Crystal record: MnFe2CoNi8 (P4/mmm)

The starting structure is that of Ni3Fe (Pm-3m), with 1/3 of the Fe replaced by Mn and 1/9 of the Ni replaced by Co in one ordered arrangement.

Method
Structure relaxed by PBE in the program Quantum ESPRESSO. Also run on that structure: all-electron LDA (FLEUR). Relaxed separately: the machine-learned potential PET-OMat-S.

Computing times, on virtual CPUs of a shared server
Method | k-points | One run
PBE (Quantum ESPRESSO) | 10×10×3 | 7.7 min on 16 CPUs
LDA (FLEUR) | 10×10×3 | not given
PET-OMat-S | n/a | under 1 s on 1 CPU
One run is the wall time to compute the 12-atom cell from scratch, at fixed geometry with those k-points, plus any analysis of its bands, orbitals and charges, which differs between methods.

The density of states is a broadened average over interpolated bands, and can be 20% or more from the value at the Fermi level itself. The formation energy's elemental references include antiferromagnetic fcc Mn. The spins were started parallel, and another order may lie lower. The k-mesh alone can make changes of about 3% in the density of states, so its trend here is hardly resolved.

Structure
The crystal is tetragonal (P4/mmm). Its primitive cell in extended XYZ format, in Å:
12
Lattice="0 3.5427 0 0 0 3.5427 10.6952 0 0" pbc="T T T"
Mn 0 0 0
Fe 7.132 0 0
Fe 3.563 0 0
Co 0 1.771 1.771
Ni 8.881 0 1.771
Ni 7.104 1.771 1.771
Ni 8.881 1.771 0
Ni 1.814 0 1.771
Ni 1.814 1.771 0
Ni 5.348 0 1.771
Ni 3.591 1.771 1.771
Ni 5.348 1.771 0

Stability
At 0 K, PET-OMat-S finds no imaginary vibration in a supercell of 48 atoms.

Properties
Formation energy (eV/atom): PBE gives −0.084, PET-OMat-S gives −0.079
Spin moment per atom (μB): PBE gives 1.31, LDA gives 1.22
Volume per atom (Å³): PBE gives 11.19, PET-OMat-S gives 11.10
Bulk modulus (GPa): PET-OMat-S gives 161
Density of states within 0.4 eV of E_F (states/eV per atom): PBE gives 0.87, LDA gives 1.06

It has no band gap in PBE.